Crystal record: HfTiN (P-421m)

HfTiN was derived from Ti2N (P42/mnm) by making a 2 + 2 superlattice of Ti and Hf (001) planes.

How was it computed?
The geometry is from PBE (Quantum ESPRESSO, 45 Ry cutoff) under symmetry constraints. Values from the machine-learned potential SevenNet-l3i5 follow a separate relaxation.

Computing times, on virtual CPUs of a shared server
Method | k-points | One run
PBE (Quantum ESPRESSO) | 6×6×5 | 2.2 min on 8 CPUs
SevenNet-l3i5 | n/a | 1 s on 1 CPU
One run is the wall time to compute the 12-atom cell from scratch, at fixed geometry with those k-points, plus any analysis of its bands, orbitals and charges, which differs between methods.

The density of states is a broadened average over interpolated bands, and can be 20% or more from the value at the Fermi level itself.

Where are the atoms?
data_HfTiN
_symmetry_space_group_name_H-M 'P-421m'
_symmetry_Int_Tables_number 113
_cell_length_a 5.175
_cell_length_b 5.175
_cell_length_c 6.306
_cell_angle_alpha 90
_cell_angle_beta 90
_cell_angle_gamma 90
loop_
_atom_site_label
_atom_site_fract_x
_atom_site_fract_y
_atom_site_fract_z
N1 0.5 0 0.1342
N2 0 0.5 0.3861
Hf1 0.2047 0.7047 0.1318
Ti1 0.2985 0.2015 0.3796

What does the calculation predict?
Method | Formation energy (eV/atom) | Volume per atom (Å³) | Density of states within 0.4 eV of E_F (states/eV per atom)
PBE | −1.241 | 14.07 | 0.48
SevenNet-l3i5 | −1.280 | 14.07 | n/a

It has no band gap in PBE, and the states at the Fermi level are mainly Ti d and Hf d.

What is known of its stability?
At 0 K, SevenNet-l3i5 finds it unstable against strain.